Computed properties of SbAl2NAs2 (Imm2)

SbAl2NAs2 was derived from InGa2NAs2 (Imm2; itself made from GaAs by substitution) by replacing In by Sb, then replacing Ga by Al.

The geometry is from r2SCAN (VASP, 520 eV cutoff) under symmetry constraints. Single-point runs followed with the hybrid HSE06 (VASP). Values from PBEsol (VASP) and the machine-learned potential SevenNet-l3i5 follow a separate relaxation.

Computing times, on virtual CPUs of a shared Intel Xeon server
Method | k-points | One run
r2SCAN (VASP) | 10×10×10 | 4.5 min on 1 CPU
PBEsol (VASP) | 10×10×10 | 2.3 min on 1 CPU
LAK (VASP) | 10×10×10 | 6.6 min on 1 CPU
HSE06 (VASP) | 8×8×8 | 10 min on 16 CPUs
HSEsol (VASP) | 8×8×8 | 9.6 min on 16 CPUs
SevenNet-l3i5 | n/a | under 1 s on 1 CPU
One run is the wall time to compute the 6-atom cell from scratch, at fixed geometry with those k-points, plus any analysis of its bands, orbitals and charges, which differs between methods. HSE06 (VASP) takes its exact exchange from every second k-point along each axis. HSEsol (VASP) takes its exact exchange from every second k-point along each axis.

A machine-learned potential finds that this structure, once disturbed, distorts and gains at least 69 meV per atom. HSE06 tends to make a metal's bands too wide and its moments too large, so a GGA is often nearer to measurement. The density of states is a broadened average over interpolated bands, and can be 20% or more from the value at the Fermi level itself.

The crystal is orthorhombic (Imm2). Its primitive cell in POSCAR format:
SbAl2NAs2
1.0
0 -3.6208 0
-4.1484 0 0
2.0742 -1.8104 -8.1488
N Al As Sb
1 2 2 1
Direct
0.2395 0.2605 0.5209
0.0053 0.9947 0.9894
0.6856 0.3144 0.6287
0.5997 0.9003 0.8005
0.9221 0.5779 0.1557
0.2976 0.7024 0.4047

At 0 K, SevenNet-l3i5 finds no imaginary vibration in a supercell of 24 atoms.

Property | Method and value
Formation energy (eV/atom) | r2SCAN gives −0.173, PBEsol gives −0.104, SevenNet-l3i5 gives −0.196
Volume per atom (Å³) | r2SCAN gives 20.40, PBEsol gives 20.27, SevenNet-l3i5 gives 20.63
Bulk modulus (GPa) | SevenNet-l3i5 gives 71
Density of states at E_F (states/eV per atom) | r2SCAN gives 0.28, HSE06 gives 0.22, PBEsol gives 0.30

It has no band gap in r2SCAN. It has none in HSE06 or HSEsol either. GAM in the program VASP disagrees on the formation energy, giving 0.424 eV/atom.